Relaxed structures: InAl4P4Sb

One point defect at a time was put into InAl4P4Sb: In-on-Al antisite (site 4 of 4); P vacancy (site 1 of 4); Sb vacancy. The perfect cell has 40 atoms. Its lattice was held, and the atoms relaxed.

InAl4P4Sb (R3m), relaxed in r2SCAN+D3(BJ)-ATM:
{"group": "R3m", "cell": {"a": 4.014, "c": 49.267}, "sites": [["Al", "3a", 0, 0, 0.2006], ["Al", "3a", 0, 0, 0.5968], ["Al", "3a", 0, 0, 0.8046], ["Al", "3a", 0, 0, 0.9927], ["In", "3a", 0, 0, 0.4044], ["P", "3a", 0, 0, 0.1526], ["P", "3a", 0, 0, 0.5487], ["P", "3a", 0, 0, 0.757], ["P", "3a", 0, 0, 0.9447], ["Sb", "3a", 0, 0, 0.3479]]}

A neutral In-on-Al antisite (site 4 of 4) in InAl4P4Sb (R3m), 40-atom cell, relaxed in r2SCAN:
{"group": "R3m", "cell": {"a": 8.057, "c": 49.434}, "sites": [["Al", "3a", 0, 0, 0.2993], ["Al", "3a", 0, 0, 0.5075], ["Al", "3a", 0, 0, 0.6962], ["Al", "9b", 0.0002, 0.5001, 0.9033], ["Al", "9b", 0.0018, 0.5009, 0.3001], ["Al", "9b", 0.1672, 0.3345, 0.0287], ["Al", "9b", 0.1693, 0.3385, 0.8398], ["In", "3a", 0, 0, 0.094], ["In", "3a", 0, 0, 0.9027], ["In", "9b", 0.0004, 0.5002, 0.0959], ["P", "3a", 0, 0, 0.3472], ["P", "3a", 0, 0, 0.5554], ["P", "3a", 0, 0, 0.7437], ["P", "3a", 0, 0, 0.954], ["P", "9b", 0.0016, 0.5008, 0.348], ["P", "9b", 0.1668, 0.3337, 0.2847], ["P", "9b", 0.1679, 0.3358, 0.0762], ["P", "9b", 0.1749, 0.3498, 0.8875], ["Sb", "3a", 0, 0, 0.1501], ["Sb", "9b", 0.0003, 0.5002, 0.1524]]}

A neutral In-on-Al antisite (site 4 of 4) in InAl4P4Sb (R3m), 40-atom cell, relaxed in PBEsol:
{"group": "R3m", "cell": {"a": 8.036, "c": 49.277}, "sites": [["Al", "3a", 0, 0, 0.2008], ["Al", "3a", 0, 0, 0.8038], ["Al", "3a", 0, 0, 0.9925], ["Al", "9b", 0.0001, 0.5001, 0.5967], ["Al", "9b", 0.0012, 0.5006, 0.8047], ["Al", "9b", 0.0056, 0.5028, 0.9935], ["Al", "9b", 0.1676, 0.3352, 0.5333], ["In", "3a", 0, 0, 0.4063], ["In", "3a", 0, 0, 0.5973], ["In", "9b", 0.1669, 0.3338, 0.7375], ["P", "3a", 0, 0, 0.1528], ["P", "3a", 0, 0, 0.546], ["P", "3a", 0, 0, 0.7561], ["P", "3a", 0, 0, 0.9445], ["P", "9b", 0.0004, 0.5002, 0.5485], ["P", "9b", 0.0029, 0.5014, 0.757], ["P", "9b", 0.0162, 0.5081, 0.9458], ["P", "9b", 0.1674, 0.3349, 0.4852], ["Sb", "3a", 0, 0, 0.3502], ["Sb", "9b", 0.1668, 0.3336, 0.6811]]}

A neutral In-on-Al antisite (site 4 of 4) in InAl4P4Sb (R3m), 40-atom cell, relaxed in r2SCAN+D3(BJ)-ATM:
{"group": "R3m", "cell": {"a": 8.027, "c": 49.267}, "sites": [["Al", "3a", 0, 0, 0.2993], ["Al", "3a", 0, 0, 0.5076], ["Al", "3a", 0, 0, 0.6962], ["Al", "9b", 0, 0.5, 0.9033], ["Al", "9b", 0.0019, 0.5009, 0.3001], ["Al", "9b", 0.1673, 0.3345, 0.0287], ["Al", "9b", 0.1693, 0.3387, 0.8399], ["In", "3a", 0, 0, 0.0939], ["In", "3a", 0, 0, 0.9027], ["In", "9b", 0.0005, 0.5002, 0.0959], ["P", "3a", 0, 0, 0.3472], ["P", "3a", 0, 0, 0.5555], ["P", "3a", 0, 0, 0.7437], ["P", "3a", 0, 0, 0.954], ["P", "9b", 0.0016, 0.5008, 0.348], ["P", "9b", 0.1668, 0.3337, 0.2847], ["P", "9b", 0.168, 0.336, 0.0762], ["P", "9b", 0.175, 0.3499, 0.8875], ["Sb", "3a", 0, 0, 0.15], ["Sb", "9b", 0.0003, 0.5002, 0.1524]]}

A neutral P vacancy (site 1 of 4) in InAl4P4Sb (R3m), 40-atom cell, spin-polarized, relaxed in r2SCAN:
{"group": "R3m", "cell": {"a": 8.057, "c": 49.434}, "sites": [["Al", "3a", 0, 0, 0.0059], ["Al", "3a", 0, 0, 0.1966], ["Al", "3a", 0, 0, 0.4042], ["Al", "3a", 0, 0, 0.7998], ["Al", "9b", 0.0028, 0.5014, 0.8004], ["Al", "9b", 0.0033, 0.5017, 0.0074], ["Al", "9b", 0.1673, 0.3346, 0.7367], ["Al", "9b", 0.1676, 0.3353, 0.5302], ["In", "3a", 0, 0, 0.594], ["In", "9b", 0.1895, 0.3789, 0.9249], ["P", "3a", 0, 0, 0.0545], ["P", "3a", 0, 0, 0.4527], ["P", "3a", 0, 0, 0.8478], ["P", "9b", 0.001, 0.5005, 0.0555], ["P", "9b", 0.0015, 0.5007, 0.8489], ["P", "9b", 0.167, 0.334, 0.7849], ["P", "9b", 0.1703, 0.3406, 0.5775], ["Sb", "3a", 0, 0, 0.6518], ["Sb", "9b", 0.1679, 0.3359, 0.9833]]}

A neutral P vacancy (site 1 of 4) in InAl4P4Sb (R3m), 40-atom cell, spin-polarized, relaxed in PBEsol:
{"group": "R3m", "cell": {"a": 8.036, "c": 49.277}, "sites": [["Al", "3a", 0, 0, 0.2], ["Al", "3a", 0, 0, 0.5953], ["Al", "3a", 0, 0, 0.801], ["Al", "3a", 0, 0, 0.9942], ["Al", "9b", 0.0012, 0.5006, 0.8029], ["Al", "9b", 0.0015, 0.5008, 0.5965], ["Al", "9b", 0.1685, 0.3371, 0.5324], ["Al", "9b", 0.1692, 0.3384, 0.3258], ["In", "3a", 0, 0, 0.4071], ["In", "9b", 0.0538, 0.5269, 0.4102], ["P", "3a", 0, 0, 0.1519], ["P", "3a", 0, 0, 0.5466], ["P", "3a", 0, 0, 0.9456], ["P", "9b", 0.0008, 0.5004, 0.5482], ["P", "9b", 0.01, 0.505, 0.7555], ["P", "9b", 0.1674, 0.3349, 0.2776], ["P", "9b", 0.1682, 0.3364, 0.4838], ["Sb", "3a", 0, 0, 0.3488], ["Sb", "9b", 0.0029, 0.5015, 0.3512]]}

A neutral P vacancy (site 1 of 4) in InAl4P4Sb (R3m), 40-atom cell, spin-polarized, relaxed in r2SCAN+D3(BJ)-ATM:
{"group": "R3m", "cell": {"a": 8.027, "c": 49.267}, "sites": [["Al", "3a", 0, 0, 0.0057], ["Al", "3a", 0, 0, 0.1973], ["Al", "3a", 0, 0, 0.4043], ["Al", "3a", 0, 0, 0.7998], ["Al", "9b", 0.0031, 0.5015, 0.8005], ["Al", "9b", 0.0037, 0.5018, 0.0074], ["Al", "9b", 0.1673, 0.3347, 0.7366], ["Al", "9b", 0.1675, 0.3351, 0.5302], ["In", "3a", 0, 0, 0.594], ["In", "9b", 0.1901, 0.3802, 0.9247], ["P", "3a", 0, 0, 0.0543], ["P", "3a", 0, 0, 0.4529], ["P", "3a", 0, 0, 0.8478], ["P", "9b", 0.0012, 0.5006, 0.0556], ["P", "9b", 0.002, 0.501, 0.849], ["P", "9b", 0.167, 0.3341, 0.7849], ["P", "9b", 0.1705, 0.3409, 0.5775], ["Sb", "3a", 0, 0, 0.6518], ["Sb", "9b", 0.1681, 0.3361, 0.9831]]}

A neutral Sb vacancy in InAl4P4Sb (R3m), 40-atom cell, spin-polarized, relaxed in r2SCAN:
{"group": "R3m", "cell": {"a": 8.057, "c": 49.434}, "sites": [["Al", "3a", 0, 0, 0.2998], ["Al", "3a", 0, 0, 0.5072], ["Al", "3a", 0, 0, 0.6954], ["Al", "3a", 0, 0, 0.9015], ["Al", "9b", 0.0003, 0.5001, 0.9035], ["Al", "9b", 0.0014, 0.5007, 0.6958], ["Al", "9b", 0.1671, 0.3343, 0.6326], ["Al", "9b", 0.1869, 0.3737, 0.8399], ["In", "3a", 0, 0, 0.1001], ["In", "9b", 0.003, 0.5015, 0.095], ["P", "3a", 0, 0, 0.3479], ["P", "3a", 0, 0, 0.5552], ["P", "3a", 0, 0, 0.7432], ["P", "3a", 0, 0, 0.95], ["P", "9b", 0.0004, 0.5002, 0.9514], ["P", "9b", 0.0062, 0.5031, 0.7436], ["P", "9b", 0.167, 0.334, 0.6807], ["P", "9b", 0.1688, 0.3377, 0.8878], ["Sb", "9b", 0.168, 0.3359, 0.4856]]}

A neutral Sb vacancy in InAl4P4Sb (R3m), 40-atom cell, spin-polarized, relaxed in PBEsol:
{"group": "R3m", "cell": {"a": 8.036, "c": 49.277}, "sites": [["Al", "3a", 0, 0, 0.2], ["Al", "3a", 0, 0, 0.5991], ["Al", "3a", 0, 0, 0.8046], ["Al", "3a", 0, 0, 0.993], ["Al", "9b", 0.0014, 0.5007, 0.2008], ["Al", "9b", 0.0466, 0.5233, 0.9939], ["Al", "9b", 0.1669, 0.3339, 0.93], ["Al", "9b", 0.1677, 0.3353, 0.1373], ["In", "3a", 0, 0, 0.3987], ["In", "9b", 0.1683, 0.3366, 0.7383], ["P", "3a", 0, 0, 0.1517], ["P", "3a", 0, 0, 0.5503], ["P", "3a", 0, 0, 0.7567], ["P", "3a", 0, 0, 0.9448], ["P", "9b", 0.001, 0.5005, 0.1526], ["P", "9b", 0.005, 0.5025, 0.9459], ["P", "9b", 0.167, 0.334, 0.8819], ["P", "9b", 0.1708, 0.3417, 0.0893], ["Sb", "9b", 0.004, 0.502, 0.3478]]}

A neutral Sb vacancy in InAl4P4Sb (R3m), 40-atom cell, spin-polarized, relaxed in r2SCAN+D3(BJ)-ATM:
{"group": "R3m", "cell": {"a": 8.027, "c": 49.267}, "sites": [["Al", "3a", 0, 0, 0.2999], ["Al", "3a", 0, 0, 0.5072], ["Al", "3a", 0, 0, 0.6954], ["Al", "3a", 0, 0, 0.9013], ["Al", "9b", 0.0004, 0.5002, 0.9034], ["Al", "9b", 0.0017, 0.5009, 0.6959], ["Al", "9b", 0.1672, 0.3345, 0.6326], ["Al", "9b", 0.1881, 0.3761, 0.8397], ["In", "3a", 0, 0, 0.1007], ["In", "9b", 0.0032, 0.5016, 0.095], ["P", "3a", 0, 0, 0.3481], ["P", "3a", 0, 0, 0.5553], ["P", "3a", 0, 0, 0.7431], ["P", "3a", 0, 0, 0.9499], ["P", "9b", 0.0005, 0.5003, 0.9514], ["P", "9b", 0.0073, 0.5037, 0.7437], ["P", "9b", 0.1671, 0.3341, 0.6807], ["P", "9b", 0.169, 0.338, 0.8877], ["Sb", "9b", 0.1681, 0.3363, 0.4856]]}
